Relaxed structures: AuSn4

In AuSn4, one Sn atom in 24 was replaced by As or Sb. All runs used one cell of 30 atoms, in which the atoms and the lattice relaxed.

AuSn4 (C2/c), relaxed in PBEsol:
{"group": "C2/c", "cell": {"a": 6.545, "b": 11.785, "c": 6.464, "beta": 90.31}, "sites": [["Au", "4e", 0, 0.25, 0.75], ["Sn", "8f", 0.1647, 0.3802, 0.4163], ["Sn", "8f", 0.1648, 0.1188, 0.0835]]}

As substituting for Sn in AuSn4 (C2/c), 1 in 24, relaxed in PBEsol:
30
Lattice="-6.4977 -0.2961 6.487 3.2242 -6.0997 6.7383 3.2632 5.5684 6.23" pbc="T T T"
Sn -1.004 -1.691 4.21
Sn 1.147 1.357 4.4
As 2.071 -1.793 5.423
Sn -2.201 1.244 5.506
Au 0.013 -0.305 6.466
Sn 1.027 4.039 7.191
Sn -2.224 -1.821 7.464
Sn -4.362 1.247 7.672
Sn 2.115 1.284 7.67
Sn 1.115 -1.952 8.548
Sn -5.375 -1.928 8.566
Sn -1.018 1.079 8.75
Sn 2.211 -4.731 9.02
Au 0.032 5.405 9.477
Au 3.291 -0.375 9.716
Au -3.22 -0.482 9.776
Sn -1.026 -1.974 10.716
Sn 1.109 1.104 10.909
Sn -2.15 -4.72 11.157
Sn -1.116 3.762 11.545
Sn 2.12 -2.052 11.78
Sn -2.252 0.995 11.993
Sn 4.33 1.152 11.979
Au -0.061 -0.56 12.981
Au 6.445 -0.511 12.951
Sn -2.341 -2.096 13.857
Sn 2.156 0.962 14.113
Sn 1.091 -2.233 15.042
Sn -1.004 0.85 15.232
Sn -1.06 -2.246 17.19

As substituting for Sn in AuSn4 (C2/c), 1 in 24, relaxed in r2SCAN (doubtful: this method may have relaxed the cell to another structure than the given one):
30
Lattice="-6.533 -0.2929 6.5504 3.1657 -6.21 6.7201 3.2623 5.779 6.2847" pbc="T T T"
Au -3.271 -0.154 3.291
Sn -1.066 -1.746 4.272
Sn 1.204 1.368 4.346
Sn -2.216 1.382 5.438
As 1.926 -1.995 5.852
Au 3.241 5.726 6.321
Au -0.074 -0.204 6.437
Sn 1.05 4.166 7.346
Sn -2.187 -1.82 7.51
Sn -4.409 1.32 7.534
Sn 2.104 1.35 7.59
Sn 1.063 -2.02 8.597
Sn -0.969 1.279 8.705
Sn -5.355 -1.853 8.814
Sn 2.131 -4.836 9.022
Au -3.165 -0.237 9.627
Au 3.209 -0.357 9.725
Sn -1.228 -1.934 10.82
Sn 1.096 1.204 10.904
Sn -2.263 -4.778 11.112
Sn -1.153 3.942 11.708
Sn 2.032 -2.015 11.901
Sn -2.254 1.132 11.957
Sn 4.274 1.159 12.049
Au -0.119 -0.48 13.034
Sn -2.311 -2.095 14.026
Sn 2.041 1.1 14.14
Sn 1.023 -2.159 15.202
Sn -1.171 1.011 15.252
Sn -1.187 -2.251 17.352

Sb substituting for Sn in AuSn4 (C2/c), 1 in 24, relaxed in PBEsol:
30
Lattice="-6.547 -0.0992 6.4685 3.2673 -6.0287 6.5546 3.2413 5.7878 6.3449" pbc="T T T"
Sn -1.077 -1.603 4.258
Sn 1.106 1.49 4.344
Sb 2.164 -1.708 5.353
Sn -2.214 1.441 5.411
Au -0.022 -0.119 6.448
Sn 1.027 4.248 7.381
Sn -2.222 -1.655 7.496
Sn -4.378 1.429 7.58
Sn 2.144 1.451 7.575
Sn -5.461 -1.7 8.571
Sn 1.082 -1.729 8.569
Sn -1.06 1.381 8.643
Sn 2.209 -4.541 8.759
Au -0.034 5.73 9.576
Au -3.254 -0.161 9.696
Au 3.269 -0.161 9.667
Sn -1.071 -1.72 10.729
Sn 1.071 1.372 10.802
Sn -2.185 -4.513 10.912
Sn -1.137 4.146 11.687
Sn 2.146 -1.77 11.777
Sn -2.237 1.348 11.882
Sn 4.283 1.291 11.902
Au -0.044 -0.222 12.912
Au 6.492 -0.234 12.884
Sn -2.229 -1.783 13.961
Sn 2.125 1.329 14.046
Sn 1.069 -1.847 15.01
Sn -1.082 1.281 15.097
Sn -1.089 -1.834 17.172

Sb substituting for Sn in AuSn4 (C2/c), 1 in 24, relaxed in r2SCAN:
30
Lattice="-6.539 -0.0339 6.481 3.2687 -6.1018 6.5107 3.2434 5.9915 6.4249" pbc="T T T"
Sn -1.117 -1.612 4.294
Sn 1.122 1.571 4.335
Sb 2.167 -1.711 5.419
Sn -2.175 1.555 5.389
Au -0.025 -0.057 6.464
Sn -2.179 -1.634 7.547
Sn 1.063 4.406 7.492
Sn -4.383 1.539 7.551
Sn 2.129 1.559 7.558
Sn 1.101 -1.689 8.61
Sn -5.436 -1.636 8.635
Sn -1.067 1.54 8.641
Sn 2.181 -4.543 8.703
Au 3.263 -0.059 9.686
Au -3.244 -0.034 9.697
Sn -2.173 -4.505 10.84
Sn -1.107 -1.665 10.779
Sn 1.094 1.517 10.805
Sn 2.137 -1.685 11.832
Sn -1.136 4.364 11.806
Sn -2.192 1.526 11.874
Sn 4.325 1.456 11.917
Au -0.036 -0.099 12.945
Sn -2.177 -1.7 14.035
Sn 2.111 1.502 14.049
Sn 1.09 -1.729 15.084
Sn -1.114 1.497 15.099
Au 3.227 -0.128 16.172
Sn -1.117 -1.718 17.246
Au -0.032 -0.149 19.403
